Relaxed structures: BaAgBi

The amount of As in BaAgBi was varied, by putting it in place of one Bi atom in cells of 24 and 12 atoms. In each cell the atoms and the lattice relaxed.

BaAgBi (P-6m2), relaxed in HISS:
{"group": "P-6m2", "cell": {"a": 4.932, "c": 4.834}, "sites": [["Ag", "1f", "2/3", "1/3", 0.5], ["Ba", "1a", 0, 0, 0], ["Bi", "1d", "1/3", "2/3", 0.5]]}

BaAgBi (P-6m2), relaxed in HSE06:
{"group": "P-6m2", "cell": {"a": 4.941, "c": 4.836}, "sites": [["Ag", "1f", "2/3", "1/3", 0.5], ["Ba", "1a", 0, 0, 0], ["Bi", "1d", "1/3", "2/3", 0.5]]}

As substituting for Bi in BaAgBi (P-6m2), 12.5% As, relaxed in r2SCAN:
{"group": "P-6m2", "cell": {"a": 9.782, "c": 9.616}, "sites": [["Ag", "1a", 0, 0, 0], ["Ag", "1b", 0, 0, 0.5], ["Ag", "3j", 0.0008, 0.5004, 0], ["Ag", "3k", 0.5103, 0.0206, 0.5], ["As", "1f", "2/3", "1/3", 0.5], ["Ba", "2h", "1/3", "2/3", 0.2509], ["Ba", "6n", 0.3379, 0.169, 0.2533], ["Bi", "1e", "2/3", "1/3", 0], ["Bi", "3j", 0.1662, 0.3324, 0], ["Bi", "3k", 0.1683, 0.3367, 0.5]]}

As substituting for Bi in BaAgBi (P-6m2), 12.5% As, relaxed in PBEsol:
{"group": "P-6m2", "cell": {"a": 9.651, "c": 9.453}, "sites": [["Ag", "1a", 0, 0, 0], ["Ag", "1b", 0, 0, 0.5], ["Ag", "3j", 0.0008, 0.5004, 0], ["Ag", "3k", 0.5102, 0.0205, 0.5], ["As", "1f", "2/3", "1/3", 0.5], ["Ba", "2h", "1/3", "2/3", 0.2507], ["Ba", "6n", 0.3383, 0.1691, 0.2536], ["Bi", "1e", "2/3", "1/3", 0], ["Bi", "3j", 0.1661, 0.3323, 0], ["Bi", "3k", 0.1685, 0.337, 0.5]]}

As substituting for Bi in BaAgBi (P-6m2), 12.5% As, relaxed in HISS:
{"group": "P-6m2", "cell": {"a": 9.779, "c": 9.619}, "sites": [["Ag", "1e", "2/3", "1/3", 0], ["Ag", "1f", "2/3", "1/3", 0.5], ["Ag", "3j", 0.1567, 0.3134, 0], ["Ag", "3k", 0.1671, 0.3341, 0.5], ["As", "1a", 0, 0, 0], ["Ba", "2h", "1/3", "2/3", 0.2488], ["Ba", "6n", 0.3292, 0.1646, 0.247], ["Bi", "1b", 0, 0, 0.5], ["Bi", "3j", 0.0032, 0.5016, 0], ["Bi", "3k", 0.5004, 0.0008, 0.5]]}

As substituting for Bi in BaAgBi (P-6m2), 12.5% As, relaxed in HSE06:
{"group": "P-6m2", "cell": {"a": 9.796, "c": 9.626}, "sites": [["Ag", "1e", "2/3", "1/3", 0], ["Ag", "1f", "2/3", "1/3", 0.5], ["Ag", "3j", 0.1566, 0.3133, 0], ["Ag", "3k", 0.1671, 0.3341, 0.5], ["As", "1a", 0, 0, 0], ["Ba", "2h", "1/3", "2/3", 0.2489], ["Ba", "6n", 0.3292, 0.1646, 0.247], ["Bi", "1b", 0, 0, 0.5], ["Bi", "3j", 0.0032, 0.5016, 0], ["Bi", "3k", 0.5004, 0.0008, 0.5]]}

As substituting for Bi in BaAgBi (P-6m2), 25% As, relaxed in r2SCAN:
12
Lattice="-2.4227 4.1962 -4.788 2.4227 -4.1962 -4.788 -7.2669 -4.1955 -4.788" pbc="T T T"
Ba -7.233 -4.176 -14.338
As -4.848 -2.799 -11.97
Ba -7.233 -4.176 -9.602
Ba -2.45 -4.212 -9.576
Ba -4.872 -0.016 -9.576
Ag -4.698 -5.683 -7.182
Bi -4.865 -2.809 -7.182
Bi 0.03 -2.827 -7.182
Ag -2.409 -1.391 -7.182
Ag -7.271 -1.227 -7.182
Bi -2.433 1.439 -7.182
Ag -2.584 -1.492 -2.394

As substituting for Bi in BaAgBi (P-6m2), 25% As, relaxed in PBEsol:
12
Lattice="-2.3899 4.1394 -4.7103 2.3899 -4.1394 -4.7103 -7.1687 -4.1388 -4.7103" pbc="T T T"
Ba -7.132 -4.118 -14.101
As -4.783 -2.762 -11.776
Ba -7.132 -4.118 -9.451
Ba -2.419 -4.156 -9.421
Ba -4.809 -0.017 -9.421
Ag -4.636 -5.605 -7.065
Bi -4.801 -2.772 -7.065
Bi 0.032 -2.791 -7.065
Ag -2.377 -1.372 -7.065
Ag -7.172 -1.212 -7.065
Bi -2.401 1.423 -7.065
Ag -2.55 -1.472 -2.355

As substituting for Bi in BaAgBi (P-6m2), 25% As, relaxed in HISS:
12
Lattice="-2.4224 4.1958 -4.7879 2.4224 -4.1958 -4.7879 -7.2654 -4.1947 -4.7879" pbc="T T T"
As -4.847 -2.798 -11.97
Ba -7.235 -4.177 -9.596
Ba -2.447 -4.21 -9.576
Ba -4.87 -0.014 -9.576
Ag -4.701 -5.68 -7.182
Bi -4.864 -2.808 -7.182
Bi 0.028 -2.823 -7.182
Ag -2.41 -1.392 -7.182
Ag -7.27 -1.231 -7.182
Bi -2.431 1.435 -7.182
Ba -7.235 -4.177 -4.768
Ag -2.577 -1.488 -2.394

As substituting for Bi in BaAgBi (P-6m2), 25% As, relaxed in HSE06:
12
Lattice="-2.4266 4.2029 -4.7927 2.4266 -4.2029 -4.7927 -7.2779 -4.2019 -4.7927" pbc="T T T"
As -4.856 -2.803 -11.982
Ba -7.247 -4.184 -9.606
Ba -2.452 -4.217 -9.585
Ba -4.878 -0.014 -9.585
Ag -4.708 -5.69 -7.189
Bi -4.872 -2.813 -7.189
Bi 0.028 -2.828 -7.189
Ag -2.414 -1.394 -7.189
Ag -7.282 -1.233 -7.189
Bi -2.435 1.439 -7.189
Ba -7.247 -4.184 -4.772
Ag -2.582 -1.491 -2.396
